Relaxed structures: Ga3Al2PAs4

One point defect at a time was put into Ga3Al2PAs4: Al vacancy (next to 4 As); As vacancy (site 1 of 4); Al-on-As antisite (site 4 of 4). The perfect cell has 30 atoms. Its lattice was held, and the atoms relaxed.

Ga3Al2PAs4 (P1), relaxed in r2SCAN:
30
Lattice="-1.5326 -3.981 5.414 -1.5326 7.962 5.414 -8.8099 1.9905 -5.4133" pbc="T T T"
Al -7.656 3.981 -2.176
As -8.07 1.991 -0.819
As -8.07 5.972 -0.819
As -4.186 1.99 0.276
Ga -6.503 1.991 1.068
Ga -6.503 5.972 1.068
As -0.412 1.99 1.348
Ga -2.706 -1.99 2.23
Ga -2.706 1.991 2.23
As -6.868 0 2.443
As -6.868 3.981 2.443
As -6.868 7.962 2.443
Al -9.189 3.981 3.238
Al -9.189 7.962 3.238
P -3.064 0 3.518
P -3.064 3.981 3.518
Ga -5.293 0 4.327
Ga -5.293 3.981 4.327
Ga -5.293 7.962 4.327
As -9.603 5.972 4.595
Al -1.592 0 5.381
Al -1.592 3.981 5.381
Al -1.592 7.962 5.381
As -5.718 1.99 5.69
As -5.718 5.971 5.69
Ga -8.036 5.972 6.482
As -1.945 1.99 6.762
As -1.945 5.971 6.762
Ga -4.238 1.991 7.644
P -4.597 3.981 8.932

Ga3Al2PAs4 (P1), relaxed in PBEsol:
30
Lattice="-1.5306 -3.9761 5.4063 -1.5306 7.9522 5.4063 -8.7996 1.988 -5.4059" pbc="T T T"
Al -7.645 3.977 -2.175
As -8.061 1.988 -0.816
As -8.061 5.964 -0.816
As -4.179 1.987 0.276
Ga -6.494 1.988 1.066
Ga -6.494 5.964 1.066
As -0.417 1.988 1.347
Ga -2.705 -1.987 2.23
Ga -2.705 1.989 2.23
As -6.855 0 2.44
As -6.855 3.976 2.44
As -6.855 7.952 2.44
Al -9.176 3.977 3.232
Al -9.176 7.953 3.232
P -3.062 0 3.509
P -3.062 3.976 3.509
Ga -5.283 0 4.322
Ga -5.283 3.976 4.322
Ga -5.283 7.952 4.322
As -9.592 5.964 4.591
Al -1.593 0 5.371
Al -1.593 3.976 5.371
Al -1.593 7.952 5.371
As -5.71 1.987 5.682
As -5.71 5.963 5.682
Ga -8.025 5.964 6.472
As -1.947 1.988 6.753
As -1.947 5.964 6.753
Ga -4.236 1.989 7.636
P -4.593 3.976 8.915

A neutral Al vacancy (next to 4 As) in Ga3Al2PAs4 (P1), 30-atom cell, spin-polarized, relaxed in r2SCAN:
29
Lattice="-1.5326 -3.981 5.414 -1.5326 7.962 5.414 -8.8099 1.9905 -5.4133" pbc="T T T"
As -9.109 3.983 -3.937
Al -7.658 0.031 -2.162
As -8.042 2.093 -0.894
As -8.044 5.885 -0.896
Al -0.045 0.029 0.01
As -4.18 1.992 0.285
Ga -6.522 5.957 1.008
Ga -6.534 -1.94 1.108
Ga -6.552 1.96 1.054
Ga -2.696 -1.993 2.232
Ga -2.644 1.989 2.243
As -6.862 3.984 2.427
As -6.871 7.964 2.428
As -7.098 0.015 2.495
Al -9.182 3.94 3.235
P -3.07 -0.008 3.528
P -3.066 3.984 3.521
Ga -5.354 0 4.26
Ga -5.304 3.98 4.323
Ga -5.292 7.959 4.322
As -9.596 5.965 4.606
Al -1.543 -0.026 5.4
Al -1.546 3.962 5.354
As -5.716 1.986 5.689
As -5.734 5.982 5.708
As -1.936 1.99 6.754
As -1.928 5.962 6.755
Ga -4.223 1.988 7.647
P -4.587 3.987 8.95

A neutral Al vacancy (next to 4 As) in Ga3Al2PAs4 (P1), 30-atom cell, spin-polarized, relaxed in PBEsol (doubtful):
29
Lattice="-1.5306 -3.9761 5.4063 -1.5306 7.9522 5.4063 -8.7996 1.988 -5.4059" pbc="T T T"
As -9.004 3.941 -3.835
Al -7.678 0.045 -2.142
As -8.037 2.187 -0.955
As -7.962 5.756 -0.967
Al -10.287 5.915 -0.085
Al -0.071 0.037 0.015
As -4.188 1.999 0.281
Ga -6.562 1.981 1.031
Ga -6.523 5.98 0.991
Ga -6.573 -1.902 1.13
Ga -2.697 -1.997 2.225
Ga -2.601 1.972 2.222
As -6.837 4.001 2.42
As -6.886 7.969 2.429
As -7.198 0.072 2.523
Al -9.154 3.909 3.253
P -3.078 -0.016 3.529
P -3.042 3.967 3.511
Ga -5.366 0.015 4.243
Ga -5.284 3.987 4.323
Ga -5.298 7.954 4.31
As -9.605 5.95 4.603
Al -1.535 -0.078 5.409
As -5.7 1.994 5.69
As -5.756 5.989 5.714
As -1.913 1.967 6.747
As -1.926 5.932 6.73
Ga -4.201 1.981 7.643
P -4.592 3.977 8.932

A neutral As vacancy (site 1 of 4) in Ga3Al2PAs4 (P1), 30-atom cell, spin-polarized, relaxed in r2SCAN:
29
Lattice="-1.5326 -3.981 5.414 -1.5326 7.962 5.414 -8.8099 1.9905 -5.4133" pbc="T T T"
Al -8.011 3.973 -2.371
Al -7.633 0.027 -2.195
Ga -3.747 0.031 -1.084
As -8.115 5.941 -0.86
As -8.071 2.002 -0.834
As -4.052 1.977 0.383
Ga -6.511 5.95 1.042
Ga -6.501 -1.96 1.066
Ga -6.447 1.98 1.086
Ga -2.708 -1.964 2.226
Ga -2.342 1.976 2.347
As -7.037 -0.001 2.436
As -6.884 3.977 2.442
As -6.851 7.969 2.416
Al -9.22 3.963 3.225
P -3.064 3.987 3.538
P -3.076 -0.041 3.573
Ga -5.36 -0.028 4.334
Ga -5.305 3.978 4.325
As -9.58 5.992 4.57
Al -1.545 -3.835 5.377
Al -1.576 -0.206 5.425
Al -1.61 4.009 5.395
As -5.72 1.988 5.698
As -5.713 5.99 5.681
As -1.95 1.912 6.734
As -1.938 6.073 6.758
Ga -4.224 1.982 7.67
P -4.572 4.019 8.941

A neutral As vacancy (site 1 of 4) in Ga3Al2PAs4 (P1), 30-atom cell, spin-polarized, relaxed in PBEsol (doubtful):
29
Lattice="-1.5306 -3.9761 5.4063 -1.5306 7.9522 5.4063 -8.7996 1.988 -5.4059" pbc="T T T"
Al -8.084 3.967 -2.384
Al -7.621 0.039 -2.203
Ga -3.734 0.039 -1.093
As -8.103 5.937 -0.862
As -8.059 2.005 -0.823
As -4.023 1.96 0.418
Ga -6.494 -1.946 1.049
Ga -6.494 5.942 1.035
Ga -6.437 1.969 1.099
Ga -2.699 -1.962 2.212
As -7.065 -0.009 2.443
Ga -2.315 1.949 2.397
As -6.874 3.975 2.439
As -6.834 7.967 2.4
Al -9.221 3.961 3.207
P -3.052 3.983 3.528
P -3.073 -0.068 3.587
Ga -5.363 -0.046 4.334
Ga -5.295 3.971 4.317
As -9.579 5.996 4.555
Al -1.556 -3.735 5.376
Al -1.569 -0.306 5.441
Al -1.606 4.019 5.391
As -5.702 1.98 5.688
As -5.702 5.989 5.66
As -1.941 1.884 6.692
As -1.934 6.111 6.733
Ga -4.2 1.979 7.658
P -4.557 4.019 8.918

A neutral Al-on-As antisite (site 4 of 4) in Ga3Al2PAs4 (P1), 30-atom cell, spin-polarized, relaxed in r2SCAN:
30
Lattice="-1.5326 -3.981 5.414 -1.5326 7.962 5.414 -8.8099 1.9905 -5.4133" pbc="T T T"
Al -7.662 3.988 -2.172
As -8.071 1.993 -0.826
As -8.071 5.975 -0.81
As -4.182 2 0.278
Ga -6.5 1.974 1.055
Ga -6.505 5.97 1.077
As -0.404 1.994 1.343
Ga -2.689 -1.966 2.231
Ga -2.698 1.989 2.226
As -6.874 0 2.445
As -6.869 3.966 2.437
As -6.87 7.959 2.462
Al -9.188 3.979 3.243
Al -9.186 7.955 3.251
P -3.056 0.021 3.534
P -3.06 3.977 3.511
Ga -5.29 -0.002 4.316
Ga -5.289 3.943 4.304
Ga -5.269 7.97 4.326
As -9.636 5.97 4.592
Al -1.586 0.012 5.393
Al -1.595 3.983 5.384
Al -1.611 7.961 5.384
As -5.722 1.983 5.691
Al -5.731 5.961 5.691
Ga -8.062 5.957 6.462
As -1.946 1.998 6.77
As -1.927 5.976 6.768
Ga -4.241 1.994 7.648
P -4.589 3.997 8.921

A neutral Al-on-As antisite (site 4 of 4) in Ga3Al2PAs4 (P1), 30-atom cell, spin-polarized, relaxed in PBEsol:
30
Lattice="-1.5306 -3.9761 5.4063 -1.5306 7.9522 5.4063 -8.7996 1.988 -5.4059" pbc="T T T"
Al -7.651 3.985 -2.172
As -8.062 1.99 -0.826
As -8.062 5.969 -0.806
As -4.176 1.997 0.276
Ga -6.492 1.971 1.051
Ga -6.495 5.961 1.076
As -0.408 1.991 1.34
Ga -2.693 -1.961 2.234
Ga -2.697 1.987 2.225
As -6.859 -0.001 2.441
As -6.853 3.959 2.434
As -6.853 7.949 2.461
Al -9.172 3.975 3.238
Al -9.172 7.943 3.242
P -3.055 0.023 3.526
P -3.058 3.972 3.501
Ga -5.281 -0.001 4.313
Ga -5.277 3.941 4.301
Ga -5.258 7.958 4.326
As -9.623 5.963 4.589
Al -1.587 0.013 5.383
Al -1.599 3.978 5.373
Al -1.615 7.949 5.371
As -5.714 1.981 5.681
Al -5.722 5.95 5.681
Ga -8.052 5.949 6.456
As -1.948 1.997 6.763
As -1.934 5.968 6.76
Ga -4.239 1.992 7.639
P -4.586 3.994 8.901
